Relaxed structures: NaYbS2

One point defect at a time was put into NaYbS2: Yb vacancy; Xe interstitial; H interstitial. The perfect cell has 28 atoms. Its lattice was held, and the atoms relaxed.

A neutral Yb vacancy in NaYbS2 (R-3m), 28-atom cell, spin-polarized, relaxed in r2SCAN (VASP):
{"group": "R-3", "cell": {"a": 10.302, "c": 19.772}, "sites": [["Na", "3b", 0, 0, 0.5], ["Na", "18f", 0.0502, 0.2332, 0.1631], ["S", "6c", 0, 0, 0.258], ["S", "18f", 0.0482, 0.2387, 0.4091], ["S", "18f", 0.0506, 0.2466, 0.9251], ["Yb", "18f", 0.0481, 0.2394, 0.6662]]}

A neutral Yb vacancy in NaYbS2 (R-3m), 28-atom cell, spin-polarized, relaxed in PBEsol (VASP):
{"group": "R-3", "cell": {"a": 10.224, "c": 19.746}, "sites": [["Na", "3a", 0, 0, 0], ["Na", "18f", 0.0495, 0.817, 0.6631], ["S", "6c", 0, 0, 0.241], ["S", "18f", 0.0481, 0.8096, 0.9086], ["S", "18f", 0.051, 0.8021, 0.4246], ["Yb", "18f", 0.0492, 0.8083, 0.1662]]}

A neutral Xe interstitial in NaYbS2 (R-3m), 28-atom cell, relaxed in r2SCAN (VASP):
29
Lattice="6.5908 1.124 -5.8407 6.5908 4.4961 3.8938 6.5908 -5.6202 1.9469" pbc="T T T"
S 11.404 -2.147 -3.883
Yb 9.89 -0.009 -3.932
S 8.553 2.29 -3.813
Yb 9.739 -3.313 -2.085
Na 12.682 -3.445 -2.004
S 8.361 -1.07 -1.995
Na 13.307 -0.756 -2.04
S 11.424 1.153 -1.977
Yb 10.007 3.394 -1.966
Na 6.59 0.966 -1.602
S 8.384 -4.431 -0.276
S 11.351 -2.261 -0.105
Yb 9.93 0.003 -0.058
S 15.085 -0.042 -0.126
Na 13.207 2.306 -0.051
Na 6.563 -2.254 -0.049
S 4.685 -0.053 -0.048
S 8.42 2.227 -0.043
S 11.235 4.476 0.178
Yb 9.711 -3.45 1.74
Na 13.202 -1.19 1.785
S 8.42 -1.108 1.827
S 11.456 1.094 1.84
Na 6.613 1.087 1.901
Yb 9.805 3.28 1.965
S 11.23 -2.506 3.507
Xe 6.625 4.037 3.584
Yb 10.14 -0.163 3.791
S 8.682 1.885 3.935

A neutral Xe interstitial in NaYbS2 (R-3m), 28-atom cell, relaxed in PBEsol (VASP):
29
Lattice="6.5821 1.1156 -5.7967 6.5821 4.4623 3.8645 6.5821 -5.5779 1.9322" pbc="T T T"
S 11.384 -2.141 -3.856
Yb 9.873 -0.011 -3.9
S 8.56 2.276 -3.789
Yb 9.735 -3.293 -2.066
Na 12.69 -3.41 -1.974
S 8.357 -1.066 -1.974
Na 13.29 -0.741 -2.026
S 11.403 1.142 -1.967
Yb 10.017 3.382 -1.955
Na 6.579 0.943 -1.57
S 8.362 -4.415 -0.272
S 11.318 -2.245 -0.096
Yb 9.914 0.009 -0.062
S 15.076 -0.039 -0.131
S 8.423 2.22 -0.06
Na 6.552 -2.247 -0.047
S 4.666 -0.052 -0.045
Na 13.185 2.289 -0.048
S 11.216 4.455 0.186
Yb 9.685 -3.427 1.719
Na 13.179 -1.175 1.761
S 8.42 -1.091 1.817
S 11.428 1.099 1.824
Na 6.61 1.076 1.878
Yb 9.776 3.256 1.955
S 11.219 -2.493 3.469
Xe 6.601 3.987 3.55
Yb 10.136 -0.163 3.763
S 8.666 1.873 3.916

A neutral H interstitial in NaYbS2 (R-3m), 28-atom cell, spin-polarized, relaxed in r2SCAN (VASP):
{"group": "R3", "cell": {"a": 10.302, "c": 19.772}, "sites": [["H", "3a", 0, 0, 0.4101], ["Na", "3a", 0, 0, 0.2783], ["Na", "9b", 0.0449, 0.2364, 0.9448], ["Na", "9b", 0.141, 0.7132, 0.2793], ["S", "3a", 0, 0, 0.0373], ["S", "3a", 0, 0, 0.5266], ["S", "9b", 0.0453, 0.2381, 0.7041], ["S", "9b", 0.0498, 0.2403, 0.187], ["S", "9b", 0.138, 0.7161, 0.0354], ["S", "9b", 0.1427, 0.715, 0.5199], ["Yb", "3a", 0, 0, 0.7785], ["Yb", "9b", 0.0469, 0.2333, 0.4446], ["Yb", "9b", 0.1453, 0.717, 0.7793]]}

A neutral H interstitial in NaYbS2 (R-3m), 28-atom cell, spin-polarized, relaxed in PBEsol (VASP):
{"group": "R3", "cell": {"a": 10.224, "c": 19.746}, "sites": [["H", "3a", 0, 0, 0.5909], ["Na", "3a", 0, 0, 0.7225], ["Na", "9b", 0.0464, 0.808, 0.3871], ["Na", "9b", 0.1419, 0.4304, 0.722], ["S", "3a", 0, 0, 0.4737], ["S", "3a", 0, 0, 0.9624], ["S", "9b", 0.0483, 0.8092, 0.147], ["S", "9b", 0.0493, 0.8053, 0.6309], ["S", "9b", 0.1404, 0.4284, 0.9621], ["S", "9b", 0.1428, 0.4262, 0.48], ["Yb", "3a", 0, 0, 0.2214], ["Yb", "9b", 0.0503, 0.8118, 0.8873], ["Yb", "9b", 0.1475, 0.434, 0.2219]]}
